Hexagonal TiMoHfC from first principles

This crystal was modelled from TiMoAlC (P63mc; itself made from Nb2AlC by substitution) by replacing Al by Hf.

How was it computed?
The DFT code relaxed the cell in PBEsol, with the DFT code's soft PAW datasets, plane waves to 420 eV, Gaussian smearing of 0.1 eV. A copy was also relaxed with the machine-learned potential MACE-MPA-0.

Computing times, on virtual CPUs of a shared Intel Xeon (Granite Rapids) server
Method | k-points | One run
PBEsol | 14×14×3 | 81 s on 1 CPU
MACE-MPA-0 | n/a | under 1 s on 1 CPU
One run is the wall time to compute the 8-atom cell from scratch, at fixed geometry with those k-points, plus any analysis of its bands, orbitals and charges, which differs between methods.

A machine-learned potential finds that this structure, once disturbed, distorts and gains at least 30 meV per atom. The density of states is a broadened average over interpolated bands, and can be 20% or more from the value at the Fermi level itself. The formation energy's elemental references include diamond-cubic C.

Where are the atoms?
The crystal is hexagonal (P63mc). Its primitive cell in POSCAR format:
TiMoHfC
1.0
3.0202 0 0
-1.5101 2.6155 0
0 0 14.8524
C Hf Ti Mo
2 2 2 2
Direct
0 0 0.9999
0 0 0.4999
0.3333 0.6667 0.7512
0.6667 0.3333 0.2512
0.3333 0.6667 0.0781
0.6667 0.3333 0.5781
0.6667 0.3333 0.9207
0.3333 0.6667 0.4207

What is known of its stability?
At 0 K, PBEsol finds it unstable, with imaginary vibration at the zone centre (down to 57i cm⁻¹).

What does the calculation predict?
Formation energy (eV/atom): PBEsol gives −0.300, MACE-MPA-0 gives −0.263
Volume per atom (Å³): PBEsol gives 14.67, MACE-MPA-0 gives 14.86
Density of states at E_F (states/eV per atom): PBEsol gives 1.14
Highest phonon at Γ (cm⁻¹): PBEsol gives 660, MACE-MPA-0 gives 504

It has no band gap in PBEsol, and the states at the Fermi level are mainly Mo d, Ti d and Hf d.